Crystal record: K2Co2Si2O7 (P-31m)

The starting structure is that of K2Mg2Si2O7 (P-31m), with Mg replaced by Co.

VASP relaxed the atoms and the lattice in PBE+U, with PBE PAW potentials (O, Si, K_sv, Co), a 520 eV cutoff, Gaussian smearing of 0.05 eV, U = 3.32 eV on Co d and 5×5×4 k-points along the computed cell's own vectors. r2SCAN was run once at that geometry, with no U, from the same starting spins. The spins are collinear and spin–orbit coupling is left out, so no moment has an orbital part. An atom's moment is the part within a sphere round it, so the atoms' moments needn't add up to the cell's. In a test, such moments on V to Ni lay typically 0.2 to 0.4 μB from measured ordered moments. In a test, a search of spin orders like the one below ended with antiparallel spins for three in four known antiferromagnets, and with parallel ones for seven in eight ferromagnets.

Computing times, on virtual CPUs of a shared Intel Xeon server
Method | k-points | Work | Runs | Total CPU time
PBE+U (VASP) | 5×5×4 | 1 cell of 13 atoms, relaxed | 6 | 86 min
r2SCAN (VASP) | 5×5×4 | 1 cell of 13 atoms, fixed geometry | 1 | 9.3 min
A total includes any relaxation, mostly from another method's geometry, and further runs for band edges, spin states, other properties or references, whose cells and meshes can differ.

The PBE+U formation energy is against the pure elements, each relaxed by the same method but with no U on Co. It includes the fitted corrections of Wang et al. (2021) that the Materials Project uses: −0.687 eV for each O and −1.638 eV for each Co. In a test on known compounds, such values lay typically 0.05 eV per atom from measured enthalpies, and over 0.18 in one case of ten. It doesn't show whether the crystal is stable against other compounds.

The crystal is trigonal, P-31m (No. 162), with a = 5.145 Å, c = 6.656 Å. These and the sites are of the conventional cell, and the computed one has 13 atoms.

Element | Site | Position | Spin moment in PBE+U (μB) | Spin moment in r2SCAN (μB)
O | 1b | 0, 0, 1/2 | 0.01 | 0.01
O | 6k | 0, 0.6904, 0.1830 | 0.07 | 0.08
Si | 2e | 0, 0, 0.2429 | 0.01 | 0.01
K | 2d | 1/3, 2/3, 1/2 | 0.00 | 0.00
Co | 2c | 1/3, 2/3, 0 | 2.74 | 2.71

Net spin moment of the 13-atom cell: PBE+U gives 6.00 μB, r2SCAN gives 6.00 μB
Formation energy: PBE+U gives −2.253 eV/atom
Volume: PBE+U gives 11.74 Å³ per atom

In PBE+U the state given has parallel spins, and a gap at the computed k-points. Its spins started with sizes of 4 μB on Co. The crystal was first relaxed from a start with parallel spins, and two other patterns of signs were then tried at that geometry. The first state is the one given. The nearest other had antiparallel spins that cancel, and lay within 1 meV per atom of Co of it, above or below. So small a difference leaves the true order open. The relaxation kept the symmetry of the atoms and their starting spins. Any distortions of under 0.02 Å were then averaged out.